Relaxed structures: LaPd2Al2

In LaPd2Al2, every Pd atom was replaced by Ni or Pt. Each began in the structure of LaPd2Al2, and the atoms and the lattice relaxed within its symmetry.

LaPd2Al2 (P4/nmm), relaxed in r2SCAN (VASP):
{"group": "P4/nmm", "origin": 2, "cell": {"a": 4.432, "c": 10.031}, "sites": [["Al", "2b", 0.25, 0.75, 0.5], ["Al", "2c", 0.25, 0.25, 0.1212], ["La", "2c", 0.25, 0.25, 0.7531], ["Pd", "2a", 0.25, 0.75, 0], ["Pd", "2c", 0.25, 0.25, 0.3713]]}

LaNi2Al2 (P4/nmm), unstable to distortion according to a learned potential, relaxed in PBEsol (Quantum ESPRESSO):
{"group": "P4/nmm", "origin": 2, "cell": {"a": 4.237, "c": 9.57}, "sites": [["Al", "2b", 0.25, 0.75, 0.5], ["Al", "2c", 0.25, 0.25, 0.1177], ["La", "2c", 0.25, 0.25, 0.7595], ["Ni", "2a", 0.25, 0.75, 0], ["Ni", "2c", 0.25, 0.25, 0.3701]]}

LaNi2Al2 (P4/nmm), held on the lattice of LaPd2Al2, relaxed in r2SCAN (VASP):
{"group": "P4/nmm", "origin": 2, "cell": {"a": 4.433, "c": 10.03}, "sites": [["Al", "2b", 0.25, 0.75, 0.5], ["Al", "2c", 0.25, 0.25, 0.1112], ["La", "2c", 0.25, 0.25, 0.7604], ["Ni", "2a", 0.25, 0.75, 0], ["Ni", "2c", 0.25, 0.25, 0.3718]]}

LaNi2Al2 (P4/nmm), held on the lattice of LaPd2Al2, relaxed in PBEsol (Quantum ESPRESSO):
{"group": "P4/nmm", "origin": 2, "cell": {"a": 4.391, "c": 9.975}, "sites": [["Al", "2b", 0.25, 0.75, 0.5], ["Al", "2c", 0.25, 0.25, 0.1137], ["La", "2c", 0.25, 0.25, 0.7615], ["Ni", "2a", 0.25, 0.75, 0], ["Ni", "2c", 0.25, 0.25, 0.3709]]}
